Relaxed structures: Al4PAs3

One point defect at a time was put into Al4PAs3: As-on-P antisite; P-on-As antisite (site 1 of 2). The perfect cell has 32 atoms. Its lattice was held, and the atoms relaxed.

A neutral As-on-P antisite in Al4PAs3 (Pmm2), 32-atom cell, relaxed in r2SCAN (VASP):
{"group": "Fmm2", "cell": {"a": 15.91, "b": 15.918, "c": 11.239}, "sites": [["Al", "8c", 0, 0.1213, 0.7479], ["Al", "8c", 0, 0.1249, 0.251], ["Al", "8d", 0.1245, 0, 0.506], ["Al", "8d", 0.1282, 0, 0.003], ["Al", "16e", 0.1253, 0.2498, 0.9986], ["Al", "16e", 0.2498, 0.1221, 0.2474], ["As", "4a", 0, 0, 0.1247], ["As", "8b", 0.25, 0.25, 0.1253], ["As", "8c", 0, 0.249, 0.6251], ["As", "16e", 0.1254, 0.1236, 0.8741], ["As", "16e", 0.1255, 0.1235, 0.3759], ["P", "4a", 0, 0, 0.6249], ["P", "8d", 0.249, 0, 0.625]]}

A neutral As-on-P antisite in Al4PAs3 (Pmm2), 32-atom cell, relaxed in PBEsol (GPAW):
{"group": "Fmm2", "cell": {"a": 15.932, "b": 15.942, "c": 11.249}, "sites": [["Al", "8c", 0, 0.1212, 0.7478], ["Al", "8c", 0, 0.1249, 0.251], ["Al", "8d", 0.1245, 0, 0.5063], ["Al", "8d", 0.1284, 0, 0.0031], ["Al", "16e", 0.1253, 0.2498, 0.9985], ["Al", "16e", 0.2498, 0.1219, 0.2473], ["As", "4a", 0, 0, 0.1246], ["As", "8b", 0.25, 0.25, 0.1254], ["As", "8c", 0, 0.249, 0.6252], ["As", "16e", 0.1254, 0.1236, 0.8741], ["As", "16e", 0.1256, 0.1234, 0.376], ["P", "4a", 0, 0, 0.6248], ["P", "8d", 0.2489, 0, 0.6249]]}

A neutral P-on-As antisite (site 1 of 2) in Al4PAs3 (Pmm2), 32-atom cell, relaxed in r2SCAN (VASP):
32
Lattice="-7.955 0 -5.6197 7.955 0 -5.6197 0 -7.9591 -5.6197" pbc="T T T"
Al 1.989 -7.953 -14.069
P 0.007 -3.972 -12.656
Al -3.982 -5.921 -11.268
Al 0.005 -5.915 -11.269
Al 3.973 -5.915 -11.269
Al -0.007 -2.04 -11.265
As 1.989 -5.955 -9.833
As -5.966 -5.927 -9.833
As -1.988 -5.939 -9.834
As 5.966 -5.939 -9.834
As -2.003 -2.019 -9.835
As 1.989 -2.02 -9.834
Al -1.985 -3.974 -8.357
Al 1.989 -3.987 -8.361
Al 5.963 -3.974 -8.357
Al -5.966 -3.932 -8.398
Al -1.986 -0.004 -8.446
P -3.985 -3.972 -7.037
P 0.008 -3.971 -7.015
P 3.97 -3.971 -7.015
As -3.986 -0.007 -7.034
As 0.006 -0.008 -7.012
As 3.971 -0.008 -7.012
Al 0.004 -5.921 -5.648
Al -3.97 -2.04 -5.645
Al 0.049 -2.041 -5.608
Al 3.929 -2.041 -5.608
As -1.975 -2.019 -4.216
P 1.989 -2.021 -4.215
Al 1.989 -0.05 -2.867
Al -1.992 -0.004 -2.826
As 0.009 -0.007 -1.414

A neutral P-on-As antisite (site 1 of 2) in Al4PAs3 (Pmm2), 32-atom cell, relaxed in PBEsol (GPAW):
32
Lattice="-7.9659 0 -5.6245 7.9659 0 -5.6245 0 -7.9712 -5.6245" pbc="T T T"
Al 1.991 -7.965 -14.082
P 0.008 -3.978 -12.669
Al -3.988 -5.928 -11.279
Al 0.005 -5.921 -11.28
Al 3.978 -5.921 -11.28
Al -0.007 -2.046 -11.275
As 1.991 -5.963 -9.841
As -5.974 -5.933 -9.841
As -1.991 -5.946 -9.843
As 5.974 -5.946 -9.843
As -2.007 -2.024 -9.844
As 1.991 -2.025 -9.842
Al -1.988 -0.004 -8.454
Al -1.988 -3.98 -8.361
Al 1.991 -3.994 -8.365
Al 5.97 -3.98 -8.361
Al -5.974 -3.936 -8.403
P -3.991 -3.978 -7.045
P 0.008 -3.976 -7.021
P 3.975 -3.976 -7.021
As -3.993 -0.007 -7.039
As 0.007 -0.009 -7.015
As 3.976 -0.009 -7.015
Al 0.005 -5.928 -5.654
Al -3.976 -2.046 -5.651
Al 0.051 -2.046 -5.612
Al 3.932 -2.046 -5.612
As -1.976 -2.024 -4.22
P 1.991 -2.026 -4.218
Al 1.991 -0.053 -2.873
Al -1.995 -0.004 -2.829
As 0.01 -0.007 -1.415
